Relaxed structures: TaWCo6

Biaxial strain was applied to TaWCo6 in the (0001) plane. Positive strain is tensile. The atoms and the rest of the lattice relaxed, so that the only stress is the imposed one.

TaWCo6 (P-6m2), relaxed in LDA (VASP):
{"group": "P-6m2", "cell": {"a": 5.033, "c": 4.035}, "sites": [["Co", "3j", 0.1757, 0.3513, 0], ["Co", "3k", 0.0116, 0.5058, 0.5], ["Ta", "1b", 0, 0, 0.5], ["W", "1e", "2/3", "1/3", 0]]}

TaWCo6 (P-6m2), -0.75% biaxial strain in the (0001) plane, relaxed in LDA (VASP):
{"group": "P-6m2", "cell": {"a": 4.995, "c": 4.055}, "sites": [["Co", "3j", 0.1753, 0.3506, 0], ["Co", "3k", 0.0114, 0.5057, 0.5], ["Ta", "1b", 0, 0, 0.5], ["W", "1e", "2/3", "1/3", 0]]}

TaWCo6 (P-6m2), +0.75% biaxial strain in the (0001) plane, relaxed in LDA (VASP):
{"group": "P-6m2", "cell": {"a": 5.07, "c": 4.016}, "sites": [["Co", "3j", 0.176, 0.352, 0], ["Co", "3k", 0.0117, 0.5059, 0.5], ["Ta", "1b", 0, 0, 0.5], ["W", "1e", "2/3", "1/3", 0]]}

TaWCo6 (P-6m2), +1.5% biaxial strain in the (0001) plane, relaxed in LDA (VASP):
{"group": "P-6m2", "cell": {"a": 5.108, "c": 3.996}, "sites": [["Co", "3j", 0.1763, 0.3526, 0], ["Co", "3k", 0.0118, 0.5059, 0.5], ["Ta", "1b", 0, 0, 0.5], ["W", "1e", "2/3", "1/3", 0]]}

TaWCo6 (P-6m2), +1.5% biaxial strain in the (0001) plane, other dimensions held, relaxed in LDA (VASP):
{"group": "P-6m2", "cell": {"a": 5.108, "c": 4.035}, "sites": [["Co", "3j", 0.1762, 0.3523, 0], ["Co", "3k", 0.0116, 0.5058, 0.5], ["Ta", "1b", 0, 0, 0.5], ["W", "1e", "2/3", "1/3", 0]]}
